Tetragonal ScMgPt2Al from first principles

This crystal was derived from CaMgPt2Al (I-4m2) by replacing Ca by Sc.

Method
The DFT code relaxed the cell in r2SCAN, with the DFT code's soft PAW datasets, plane waves to 500 eV, Gaussian smearing of 0.1 eV. A copy was also relaxed with the hybrid HSE06, PBEsol and the machine-learned potential SevenNet-0.

Computing times, on virtual CPUs of a shared AMD EPYC server
Method | k-points | One run
r2SCAN | 9×9×9 | 34 s on 1 CPU
PBEsol | 9×9×9 | 25 s on 1 CPU
r2SCAN+SOC | 9×9×9 | 85 s on 1 CPU
HSE06 | 7×7×7 | 40 s on 4 CPUs
SevenNet-0 | n/a | under 1 s on 1 CPU
One run is the wall time to compute the 5-atom cell from scratch, at fixed geometry with those k-points, plus any analysis of its bands, orbitals and charges, which differs between methods.

A machine-learned potential finds that this structure, once disturbed, distorts and gains at least 10 meV per atom. HSE06 tends to make a metal's bands too wide and its moments too large, so a GGA is often nearer to measurement. The density of states is a broadened average over interpolated bands, and can be 20% or more from the value at the Fermi level itself.

Properties
Property | Method and value
Formation energy (eV/atom) | r2SCAN gives −0.927, HSE06 gives −0.967, PBEsol gives −0.816, SevenNet-0 gives −0.913
Volume per atom (Å³) | r2SCAN gives 17.86, HSE06 gives 17.85, PBEsol gives 17.60, SevenNet-0 gives 18.61
Bulk modulus (GPa) | HSE06 gives 119
Density of states at E_F (states/eV per atom) | r2SCAN gives 0.50, HSE06 gives 0.42, PBEsol gives 0.53
Highest phonon at Γ (cm⁻¹) | r2SCAN gives 407, HSE06 gives 409, PBEsol gives 411, SevenNet-0 gives 375

It has no band gap in r2SCAN. It has none in HSE06 either.

Stability
At 0 K, r2SCAN finds no imaginary vibration at the zone centre, though PBEsol finds almost no stiffness against one strain.

Structure
The crystal is tetragonal, I-4m2 (No. 119), with a = 3.838 Å, c = 12.124 Å. Its sites are Mg 2c (0, 1/2, 1/4); Al 2d (1/2, 0, 1/4); Sc 2a (0, 0, 0); Pt 4e (0, 0, 0.3914).